Relaxed structures: WNb2Ge2Si4

A uniaxial stress strained WNb2Ge2Si4 along [001]. Positive strain is tensile. Indices refer to the conventional cell of the ordered crystal (C2/m). The atoms and the rest of the lattice relaxed, so that the only stress is the imposed one.

WNb2Ge2Si4 (C2/m), +1% uniaxial strain along [001], relaxed in r2SCAN (VASP):
{"group": "C2/m", "cell": {"a": 12.855, "b": 3.283, "c": 8.229, "beta": 129.72}, "sites": [["Ge", "4i", 0.1609, 0, 0.8252], ["Nb", "4i", 0.166, 0, 0.1694], ["Si", "4i", 0.0031, 0.5, 0.1678], ["Si", "4i", 0.1617, 0, 0.4944], ["W", "2d", 0, 0.5, 0.5]]}

WNb2Ge2Si4 (C2/m), +1% uniaxial strain along [001], relaxed in PBEsol (VASP):
{"group": "C2/m", "cell": {"a": 12.811, "b": 3.266, "c": 8.227, "beta": 129.87}, "sites": [["Ge", "4i", 0.1616, 0, 0.8262], ["Nb", "4i", 0.1661, 0, 0.1693], ["Si", "4i", 0.0029, 0.5, 0.1677], ["Si", "4i", 0.1625, 0, 0.495], ["W", "2d", 0, 0.5, 0.5]]}

WNb2Ge2Si4 (C2/m), +2% uniaxial strain along [001], relaxed in r2SCAN (VASP):
{"group": "C2/m", "cell": {"a": 12.892, "b": 3.276, "c": 8.311, "beta": 130.05}, "sites": [["Ge", "4i", 0.161, 0, 0.8252], ["Nb", "4i", 0.166, 0, 0.1696], ["Si", "4i", 0.003, 0.5, 0.1677], ["Si", "4i", 0.1617, 0, 0.4943], ["W", "2d", 0, 0.5, 0.5]]}

WNb2Ge2Si4 (C2/m), +2% uniaxial strain along [001], relaxed in PBEsol (VASP):
{"group": "C2/m", "cell": {"a": 12.847, "b": 3.259, "c": 8.308, "beta": 130.2}, "sites": [["Ge", "4i", 0.1616, 0, 0.8262], ["Nb", "4i", 0.1661, 0, 0.1695], ["Si", "4i", 0.0028, 0.5, 0.1676], ["Si", "4i", 0.1625, 0, 0.4949], ["W", "2d", 0, 0.5, 0.5]]}

WNb2Ge2Si4 (C2/m), +3% uniaxial strain along [001], relaxed in r2SCAN (VASP):
{"group": "C2/m", "cell": {"a": 12.93, "b": 3.269, "c": 8.392, "beta": 130.38}, "sites": [["Ge", "4i", 0.161, 0, 0.8251], ["Nb", "4i", 0.1659, 0, 0.1698], ["Si", "4i", 0.0029, 0.5, 0.1676], ["Si", "4i", 0.1616, 0, 0.4942], ["W", "2d", 0, 0.5, 0.5]]}

WNb2Ge2Si4 (C2/m), +3% uniaxial strain along [001], relaxed in PBEsol (VASP):
{"group": "C2/m", "cell": {"a": 12.884, "b": 3.252, "c": 8.39, "beta": 130.54}, "sites": [["Ge", "4i", 0.1616, 0, 0.8262], ["Nb", "4i", 0.166, 0, 0.1697], ["Si", "4i", 0.0027, 0.5, 0.1674], ["Si", "4i", 0.1624, 0, 0.4948], ["W", "2d", 0, 0.5, 0.5]]}

WNb2Ge2Si4 (C2/m), +3% uniaxial strain along [001], other dimensions held, relaxed in r2SCAN (VASP):
{"group": "C2/m", "cell": {"a": 12.975, "b": 3.29, "c": 8.392, "beta": 130.22}, "sites": [["Ge", "4i", 0.1608, 0, 0.8245], ["Nb", "4i", 0.1659, 0, 0.1698], ["Si", "4i", 0.003, 0.5, 0.1672], ["Si", "4i", 0.1613, 0, 0.4943], ["W", "2d", 0, 0.5, 0.5]]}

WNb2Ge2Si4 (C2/m), +3% uniaxial strain along [001], other dimensions held, relaxed in PBEsol (VASP):
{"group": "C2/m", "cell": {"a": 12.932, "b": 3.273, "c": 8.39, "beta": 130.36}, "sites": [["Ge", "4i", 0.1614, 0, 0.8256], ["Nb", "4i", 0.166, 0, 0.1697], ["Si", "4i", 0.0027, 0.5, 0.167], ["Si", "4i", 0.1621, 0, 0.4949], ["W", "2d", 0, 0.5, 0.5]]}
